Relaxed structures: CaY3Al8

Biaxial strain was applied to CaY3Al8 in the (0001) plane. Positive strain is tensile. Indices refer to the conventional cell of the ordered crystal (R3m). On the cubic axes of the simpler crystal in which Ca and Y aren't told apart, (0001) is of the type {111}. The atoms and the rest of the lattice relaxed, so that the only stress is the imposed one.

CaY3Al8 (R3m), relaxed in PBEsol (VASP):
{"group": "R3m", "cell": {"a": 5.546, "c": 27.077}, "sites": [["Al", "3a", 0, 0, 0.3123], ["Al", "3a", 0, 0, 0.8121], ["Al", "9b", 0.001, 0.5005, 0.0632], ["Al", "9b", 0.1675, 0.335, 0.8946], ["Ca", "3a", 0, 0, 0.9997], ["Y", "3a", 0, 0, 0.1242], ["Y", "3a", 0, 0, 0.4995], ["Y", "3a", 0, 0, 0.6254]]}

CaY3Al8 (R3m), -1% biaxial strain in the (0001) plane, relaxed in r2SCAN (VASP):
{"group": "R3m", "cell": {"a": 5.52, "c": 27.379}, "sites": [["Al", "3a", 0, 0, 0.3123], ["Al", "3a", 0, 0, 0.8121], ["Al", "9b", 0.001, 0.5005, 0.0632], ["Al", "9b", 0.1673, 0.3347, 0.8946], ["Ca", "3a", 0, 0, 0.9999], ["Y", "3a", 0, 0, 0.124], ["Y", "3a", 0, 0, 0.4995], ["Y", "3a", 0, 0, 0.6254]]}

CaY3Al8 (R3m), -1% biaxial strain in the (0001) plane, relaxed in PBEsol (VASP):
{"group": "R3m", "cell": {"a": 5.49, "c": 27.233}, "sites": [["Al", "3a", 0, 0, 0.3123], ["Al", "3a", 0, 0, 0.8121], ["Al", "9b", 0.0009, 0.5005, 0.0632], ["Al", "9b", 0.1673, 0.3347, 0.8946], ["Ca", "3a", 0, 0, 0.9999], ["Y", "3a", 0, 0, 0.1241], ["Y", "3a", 0, 0, 0.4994], ["Y", "3a", 0, 0, 0.6254]]}

CaY3Al8 (R3m), -2% biaxial strain in the (0001) plane, relaxed in r2SCAN (VASP):
{"group": "R3m", "cell": {"a": 5.464, "c": 27.552}, "sites": [["Al", "3a", 0, 0, 0.3123], ["Al", "3a", 0, 0, 0.8121], ["Al", "9b", 0.0009, 0.5004, 0.0632], ["Al", "9b", 0.1672, 0.3344, 0.8947], ["Ca", "3a", 0, 0, 0], ["Y", "3a", 0, 0, 0.1239], ["Y", "3a", 0, 0, 0.4996], ["Y", "3a", 0, 0, 0.6253]]}

CaY3Al8 (R3m), -2% biaxial strain in the (0001) plane, relaxed in PBEsol (VASP):
{"group": "R3m", "cell": {"a": 5.435, "c": 27.405}, "sites": [["Al", "3a", 0, 0, 0.3122], ["Al", "3a", 0, 0, 0.8121], ["Al", "9b", 0.0008, 0.5004, 0.0632], ["Al", "9b", 0.1672, 0.3345, 0.8947], ["Ca", "3a", 0, 0, 0], ["Y", "3a", 0, 0, 0.124], ["Y", "3a", 0, 0, 0.4995], ["Y", "3a", 0, 0, 0.6253]]}

CaY3Al8 (R3m), -3% biaxial strain in the (0001) plane, relaxed in r2SCAN (VASP):
{"group": "R3m", "cell": {"a": 5.408, "c": 27.738}, "sites": [["Al", "3a", 0, 0, 0.1879], ["Al", "3a", 0, 0, 0.6878], ["Al", "9b", 0.0009, 0.5004, 0.4386], ["Al", "9b", 0.167, 0.3341, 0.2702], ["Ca", "3a", 0, 0, 0.9998], ["Y", "3a", 0, 0, 0.375], ["Y", "3a", 0, 0, 0.5003], ["Y", "3a", 0, 0, 0.8762]]}

CaY3Al8 (R3m), -3% biaxial strain in the (0001) plane, relaxed in PBEsol (VASP):
{"group": "R3m", "cell": {"a": 5.379, "c": 27.59}, "sites": [["Al", "3a", 0, 0, 0.3122], ["Al", "3a", 0, 0, 0.8121], ["Al", "9b", 0.0007, 0.5003, 0.0631], ["Al", "9b", 0.1671, 0.3343, 0.8947], ["Ca", "3a", 0, 0, 0.0002], ["Y", "3a", 0, 0, 0.1239], ["Y", "3a", 0, 0, 0.4996], ["Y", "3a", 0, 0, 0.6251]]}

CaY3Al8 (R3m), -3% biaxial strain in the (0001) plane, other dimensions held, relaxed in r2SCAN (VASP):
{"group": "R3m", "cell": {"a": 5.408, "c": 27.221}, "sites": [["Al", "3a", 0, 0, 0.1879], ["Al", "3a", 0, 0, 0.6877], ["Al", "9b", 0.001, 0.5005, 0.4386], ["Al", "9b", 0.1671, 0.3341, 0.2703], ["Ca", "3a", 0, 0, 0.0001], ["Y", "3a", 0, 0, 0.3745], ["Y", "3a", 0, 0, 0.5005], ["Y", "3a", 0, 0, 0.8761]]}

CaY3Al8 (R3m), -3% biaxial strain in the (0001) plane, other dimensions held, relaxed in PBEsol (VASP):
{"group": "R3m", "cell": {"a": 5.379, "c": 27.077}, "sites": [["Al", "3a", 0, 0, 0.3123], ["Al", "3a", 0, 0, 0.8121], ["Al", "9b", 0.0007, 0.5004, 0.0631], ["Al", "9b", 0.1672, 0.3344, 0.8948], ["Ca", "3a", 0, 0, 0.9999], ["Y", "3a", 0, 0, 0.124], ["Y", "3a", 0, 0, 0.4994], ["Y", "3a", 0, 0, 0.6255]]}
